Relaxed structures: Co2Pd2Si3Ge

Superlattices of Co2Pd2Si3Ge and Co2Ni2Si3Ge were built with (001) interfaces. Each has n planes of Pd and then n of Ni, and n was varied. Indices refer to the conventional cell of the ordered crystal (Pm). Each stands free: its atoms and lattice relaxed, so the two kinds of layer share one in-plane lattice. The two pure crystals are given unstrained, in the same structure.

Co2NiPdSi3Ge (Pm), 1 + 1 superlattice, relaxed in PBE (VASP):
{"group": "Pm", "cell": {"a": 5.367, "b": 3.231, "c": 6.014, "beta": 90.67}, "sites": [["Co", "1a", 0.2543, 0, 0.3219], ["Co", "1b", 0.7457, 0.5, 0.7947], ["Ge", "1b", 0.0848, 0.5, 0.0684], ["Ni", "1b", 0.2419, 0.5, 0.6915], ["Pd", "1a", 0.7452, 0, 0.1948], ["Si", "1a", 0.4427, 0, 0.9064], ["Si", "1a", 0.9343, 0, 0.5792], ["Si", "1b", 0.5511, 0.5, 0.443]]}

Co2NiPdSi3Ge (Pm), 2 + 2 superlattice, relaxed in PBE (VASP):
{"group": "Pm", "cell": {"a": 5.352, "b": 3.259, "c": 11.968, "beta": 90.03}, "sites": [["Co", "1a", 0.2576, 0, 0.1634], ["Co", "1a", 0.258, 0, 0.6499], ["Co", "1b", 0.7382, 0.5, 0.4035], ["Co", "1b", 0.7478, 0.5, 0.8938], ["Ge", "1b", 0.0643, 0.5, 0.5374], ["Ge", "1b", 0.0843, 0.5, 0.0389], ["Ni", "1a", 0.7463, 0, 0.5935], ["Ni", "1b", 0.24, 0.5, 0.3499], ["Pd", "1a", 0.7514, 0, 0.1033], ["Pd", "1b", 0.2472, 0.5, 0.84], ["Si", "1a", 0.4383, 0, 0.4622], ["Si", "1a", 0.455, 0, 0.9603], ["Si", "1a", 0.9172, 0, 0.7768], ["Si", "1a", 0.9363, 0, 0.2966], ["Si", "1b", 0.5512, 0.5, 0.2261], ["Si", "1b", 0.5669, 0.5, 0.7041]]}

Co2Ni2Si3Ge (Pm), relaxed in PBE (VASP):
{"group": "Pm", "cell": {"a": 5.256, "b": 3.213, "c": 5.846, "beta": 90.06}, "sites": [["Co", "1a", 0.2603, 0, 0.6867], ["Co", "1b", 0.7418, 0.5, 0.2005], ["Ge", "1b", 0.0665, 0.5, 0.9248], ["Ni", "1a", 0.7482, 0, 0.8031], ["Ni", "1b", 0.2454, 0.5, 0.31], ["Si", "1a", 0.4425, 0, 0.077], ["Si", "1a", 0.9326, 0, 0.4269], ["Si", "1b", 0.5627, 0.5, 0.571]]}
